Crystal record: AuGaCl4 (I-4)

This crystal was modelled from CuGaCl4 (I-4) by replacing Cu by Au.

Method
The geometry is from PBEsol (GPAW, 550 eV cutoff) under symmetry constraints. Single-point runs followed with G0W0@r2SCAN (VASP). Values from the machine-learned potential PET-MAD-S 1.6 follow a separate relaxation.

Computing times, on virtual CPUs of a shared Intel Xeon server
Method | k-points | One run
PBEsol (GPAW) | 6×6×6 | 74 s on 2 CPUs
r2SCAN (VASP) | 6×6×6 | not given
r2SCANh (VASP) | 3×3×3 | not given
HSE06 (VASP) | 3×3×3 | not given
G0W0@r2SCAN (VASP) | 4×4×4 | not given
evGW0@r2SCAN (VASP) | 3×3×3 | not given
PET-MAD-S 1.6 | n/a | under 1 s on 1 CPU
One run is the wall time to compute the 6-atom cell from scratch, at fixed geometry with those k-points, plus any analysis of its bands, orbitals and charges, which differs between methods. Semilocal runs correct the energies, forces and stresses of r2SCANh (VASP) and HSE06 (VASP) for a coarse k-mesh, and a single run's time leaves them out.

A machine-learned potential finds that this structure, once disturbed, distorts and gains at least 55 meV per atom. The G0W0@r2SCAN gap is rough, as its basis and k-mesh aren't fully converged.

Properties
Property | Method and value
Band gap (eV) | PBEsol gives 2.02, G0W0@r2SCAN gives 4.19
Formation energy (eV/atom) | PBEsol gives −0.752, PET-MAD-S 1.6 gives −0.911
Volume per atom (Å³) | PBEsol gives 27.25, PET-MAD-S 1.6 gives 28.30
Harmonic-mean electron mass (m_e) | PBEsol gives 0.436

In PBEsol the gap is indirect; the valence edge is mainly Au d and Cl p; the conduction edge is mainly Au s, Cl p and Cl s. The self-consistent evGW0@r2SCAN in the program VASP gives a band gap of 4.53 eV. The hybrid HSE06 in the program VASP disagrees on the volume per atom, giving 30.74 Å³.

Stability
At 0 K, PBEsol finds it unstable, with imaginary vibration at the zone centre (down to 33i cm⁻¹).

Structure
The crystal is tetragonal (I-4). Its primitive cell in JSON:
{"lattice_angstrom": [[-2.82, 2.82, 5.1396], [2.82, -2.82, 5.1396], [2.82, 2.82, -5.1396]], "species": ["Cl", "Cl", "Cl", "Cl", "Au", "Ga"], "fractional": [[0.8789, 0.421, 0.0428], [0.579, 0.6217, 0.4579], [0.3783, 0.8361, 0.9572], [0.1639, 0.1211, 0.5421], [0.0, 0.0, 0.0], [0.25, 0.75, 0.5]]}